Cu7Ga2 (P-3m1)

Cu7Ga2 was modelled from Ag7Al2 (P-3m1) by replacing Al by Ga, then replacing Ag by Cu.

Method
Structure relaxed by r2SCAN in the program VASP. Relaxed separately: the machine-learned potential PET-MAD-S 1.6.

Computing times, on virtual CPUs of a shared Intel Xeon server
Method | k-points | One run
r2SCAN (VASP) | 8×8×4 | not given
r2SCAN (GPAW) | 8×8×4 | 2.3 min on 6 CPUs
mBEEF (VASP) | 8×8×4 | not given
PET-MAD-S 1.6 | n/a | under 1 s on 1 CPU
One run is the wall time to compute the 9-atom cell from scratch, at fixed geometry with those k-points, plus any analysis of its bands, orbitals and charges, which differs between methods.

The density of states is a broadened average over interpolated bands, and can be 20% or more from the value at the Fermi level itself.

Structure
The crystal is trigonal (P-3m1). Its primitive cell in POSCAR format:
Cu7Ga2
1.0
0 3.5527 2.0511
0 -3.5527 2.0511
7.4829 0 0
Ga Cu
2 7
Direct
0.3333 0.6667 0.7767
0.6667 0.3333 0.2233
0 0 0
0 0 0.3344
0 0 0.6656
0.3333 0.6667 0.1109
0.6667 0.3333 0.8891
0.3333 0.6667 0.4458
0.6667 0.3333 0.5542

Properties
Property | Method and value
Formation energy (eV/atom) | r2SCAN gives −0.074, PET-MAD-S 1.6 gives −0.076
Volume per atom (Å³) | r2SCAN gives 12.12, PET-MAD-S 1.6 gives 12.08
Density of states at E_F (states/eV per atom) | r2SCAN gives 0.28

It has no band gap in r2SCAN, and the states at the Fermi level are mainly Cu d and Cu p.

Stability
At 0 K, PET-MAD-S 1.6 finds almost no stiffness against one strain.